Monoclinic C21H12OTe2 from first principles

This crystal was derived from C21H12OS2 (P2/c) by replacing S by Te.

How was it computed?
We optimised the atoms and lattice with plane-wave r2SCAN+D3(BJ) in our DFT code, keeping the symmetry. For comparison we relaxed it with the hybrid HSE06+D3(BJ) (our DFT code).

Computing times, on virtual CPUs of a shared AMD EPYC server
Method | k-points | One run
r2SCAN+D3(BJ) (our DFT code) | 1×3×3 | 58 s on 2 CPUs
r2SCAN+rVV10 (our DFT code) | 1×3×3 | 40 s on 2 CPUs
DSH (VASP) | 1×2×2 | not given
HSE06+D3(BJ) (our DFT code) | 1×3×3 | 53 s on 4 CPUs
One run is the wall time to compute the 72-atom cell from scratch, at fixed geometry with those k-points, plus any analysis of its bands, orbitals and charges, which differs between methods. One run of DSH (VASP) leaves out the run for its permittivity. Semilocal runs correct the energies, forces and stresses of HSE06+D3(BJ) (our DFT code) for a coarse k-mesh, and a single run's time leaves them out.

An atom moved by 1.5 Å as the cell relaxed, so its bonds may not be those that it was built with. The cell's proportions changed by 44% as it relaxed. Spin-orbit coupling is left out of the properties listed below, though the crystal holds Te. The formation energy's elemental references include diamond-cubic C. HSE06+D3(BJ) (our DFT code): In tests on layered crystals, this functional made a layer's own lattice about 1% too small, and put the layers about 3% too close. The HSE06+D3(BJ) k-mesh is coarse, which can put its gap about 0.05 eV off.

Where are the atoms?
Monoclinic, P2/c (No. 13), with a = 15.709 Å, b = 6.724 Å, c = 7.823 Å, β = 96.6°
H 4g (0.3397, 0.382, 0.005), 4g (0.2383, 0.610, 0.295), 4g (0.1059, 0.601, 0.099), 4g (0.0247, 0.285, 0.048), 4g (0.0797, 0.022, 0.699), 4g (0.2113, 0.013, 0.898)
C 4g (0.4613, 0.241, 0.692), 4g (0.4365, 0.564, 0.152), 4g (0.3614, 0.531, 0.040), 4g (0.6846, 0.304, 0.023), 2f (1/2, 0.430, 1/4), 4g (0.2365, 0.299, 0.362), 4g (0.2037, 0.472, 0.277), 4g (0.1285, 0.466, 0.165), 4g (0.0833, 0.289, 0.136), 4g (0.1144, 0.117, 0.220), 4g (0.1895, 0.122, 0.331)
O 2f (1/2, 0.247, 1/4)
Te 4g (0.3760, 0.043, 0.574)

What is known of its stability?
At 0 K, r2SCAN+D3(BJ) finds no imaginary vibration at the zone centre, though rVV10 in our DFT code finds almost no stiffness against one strain. In r2SCAN+D3(BJ) it is unstable against its elements.

What does the calculation predict?
Band gap (eV): r2SCAN+D3(BJ) gives 0.69, HSE06+D3(BJ) gives 1.35
Formation energy (eV/atom): r2SCAN+D3(BJ) gives 0.039, HSE06+D3(BJ) gives 0.093
Volume per atom (Å³): r2SCAN+D3(BJ) gives 11.40, HSE06+D3(BJ) gives 11.35
Harmonic-mean electron mass (m_e): r2SCAN+D3(BJ) gives 2.022, HSE06+D3(BJ) gives 2.055

In r2SCAN+D3(BJ) the gap is indirect; the valence edge is mainly C p; the conduction edge is mainly C p. The hybrid DSH in the program VASP disagrees on the band gap, giving 1.84 eV. BEEF-vdW in the program VASP has no result, as its relaxation didn't settle in 14 steps. The machine-learned potential MACE-MPA-0+D3(BJ) has no result, as it relaxes the crystal to another structure.